Tetragonal CsRb2RhO4 from first principles

CsRb2RhO4 was modelled from CsRb2IrO4 (I-4m2) by replacing Ir by Rh.

HSE06: hybrid DFT (VASP), gave the structure
r2SCAN: meta-GGA DFT (VASP), relaxed for itself
SevenNet-0: machine-learned potential, relaxed for itself
LAK: meta-GGA DFT (VASP), at the HSE06 geometry

Computing times, on virtual CPUs of a shared Intel Xeon server
Method | k-points | One run
HSE06 (VASP) | 3×3×3 | not given
r2SCAN (VASP) | 8×8×8 | not given
LAK (VASP) | 8×8×8 | not given
SCAN+rVV10 (VASP) | 8×8×8 | not given
SevenNet-0 | n/a | under 1 s on 1 CPU
PBEsol+DMFT (w2dynamics) | 6×6×6 | 16 min on 8 CPUs
One run is the wall time to compute the 8-atom cell from scratch, at fixed geometry with those k-points, plus any analysis of its bands, orbitals and charges, which differs between methods. Semilocal runs correct the energies, forces and stresses of HSE06 (VASP) for a coarse k-mesh, and a single run's time leaves them out. DMFT's k-points and times are for primitive cells, which can have fewer atoms, and one run covers its bands and all the iterations of its loop.

The HSE06 k-mesh is coarse, which can put its gap about 0.05 eV off. Bulk CsRb2RhO4 was computed with parallel spins. At its relaxed geometry under PBEsol, one antiparallel start ends within 15 meV per magnetic atom, so the true order is left open.

Property | HSE06 | r2SCAN | SevenNet-0 | LAK
Band gap (eV) | 1.31 | 0.18 | n/a | 0.20
Formation energy (eV/atom) | −1.021 | −1.237 | −1.134 | n/a
Spin moment per atom (μB) | 0.25 | 0.25 | n/a | 0.25
Volume per atom (Å³) | 21.16 | 20.72 | 22.45 | n/a
Bulk modulus (GPa) | n/a | n/a | 27 | n/a

In HSE06 the valence edge is mainly O p. Dynamical mean-field theory (PBEsol+DMFT in w2dynamics; U = 4.5 eV and J = 0.67 eV on Rh d; a static U of 8 eV on O p) describes the paramagnet at 600 K. Such results depend on U and J, and some true Mott insulators stay metals. The paramagnet is a bad metal, in which d electrons of Rh scatter too strongly to form quasiparticles, so it has no mass enhancement. It has no large unscreened d moment.

At 0 K, SevenNet-0 finds it unstable, with imaginary vibration at the zone centre (down to 50i cm⁻¹).

The crystal is tetragonal, I-4m2 (No. 119), with a = 6.601 Å, c = 7.771 Å. Its sites are O 8h (0.197, 0.303, 1/4); Rb 2b (0, 0, 1/2), 2d (1/2, 0, 1/4); Cs 2a (0, 0, 0); Rh 2c (0, 1/2, 1/4).